Crystal record: ReTe2 (P63/mmc)

ReTe2 was modelled from ReTe2 (R3m; itself made from MoS2 by substitution) by relaxing it anew from the trigonal prismatic (2H) structure.

How was it computed?
We optimised the atoms and lattice with plane-wave rev-vdW-DF2 in VASP, keeping the symmetry. We then ran SCAN (GPAW) on the result. For comparison we relaxed it with LDA (GPAW).

Computing times, on virtual CPUs of a shared server
Method | k-points | One run
rev-vdW-DF2 (VASP) | 13×13×3 | not given
LDA (GPAW) | 13×13×3 | 1.7 min on 2 CPUs
SCAN (GPAW) | 13×13×3 | 2.6 min on 4 CPUs
One run is the wall time to compute the 6-atom cell from scratch, at fixed geometry with those k-points, plus any analysis of its bands, orbitals and charges, which differs between methods.

A machine-learned potential finds that this structure, once disturbed, distorts and gains at least 102 meV per atom. The density of states is a broadened average over interpolated bands, and can be 20% or more from the value at the Fermi level itself.

Where are the atoms?
The crystal is hexagonal (P63/mmc). Its primitive cell in extended XYZ format, in Å:
6
Lattice="3.6803 0 0 -1.8401 3.1872 0 0 0 13.3313" pbc="T T T"
Re 0 2.125 3.333
Re 1.84 1.062 9.998
Te 0 2.125 8.33
Te 1.84 1.062 1.664
Te 1.84 1.062 5.002
Te 0 2.125 11.667

What does the calculation predict?
Method | Formation energy (eV/atom) | Volume per atom (Å³) | Density of states at E_F (states/eV per atom)
rev-vdW-DF2 | 0.213 | 26.06 | 0.91
SCAN | n/a | n/a | 0.72
LDA | 0.179 | 24.31 | 0.91

It has no band gap in rev-vdW-DF2, and the states at the Fermi level are mainly Re d.

What is known of its stability?
In rev-vdW-DF2 it is unstable against its elements.